Relaxed structures: YScPb

Biaxial strain was applied to YScPb in the (001) plane. Positive strain is tensile. Indices refer to the conventional cell of the ordered crystal (I4/mmm). The atoms and the rest of the lattice relaxed, so that the only stress is the imposed one.

YScPb (I4/mmm), -0.75% biaxial strain in the (001) plane, relaxed in PBE:
{"group": "I4/mmm", "cell": {"a": 4.46, "c": 16.408}, "sites": [["Pb", "4e", 0, 0, 0.1323], ["Sc", "4c", 0, 0.5, 0], ["Y", "4e", 0, 0, 0.3272]]}

YScPb (I4/mmm), -1.5% biaxial strain in the (001) plane, relaxed in PBE:
{"group": "I4/mmm", "cell": {"a": 4.426, "c": 16.466}, "sites": [["Pb", "4e", 0, 0, 0.1322], ["Sc", "4c", 0, 0.5, 0], ["Y", "4e", 0, 0, 0.3266]]}

YScPb (I4/mmm), -2.25% biaxial strain in the (001) plane, relaxed in PBE:
{"group": "I4/mmm", "cell": {"a": 4.393, "c": 16.528}, "sites": [["Pb", "4e", 0, 0, 0.1321], ["Sc", "4c", 0, 0.5, 0], ["Y", "4e", 0, 0, 0.3259]]}

YScPb (I4/mmm), -2.25% biaxial strain in the (001) plane, other dimensions held, relaxed in PBE:
{"group": "I4/mmm", "cell": {"a": 4.393, "c": 16.353}, "sites": [["Pb", "4e", 0, 0, 0.1324], ["Sc", "4c", 0, 0.5, 0], ["Y", "4e", 0, 0, 0.3262]]}
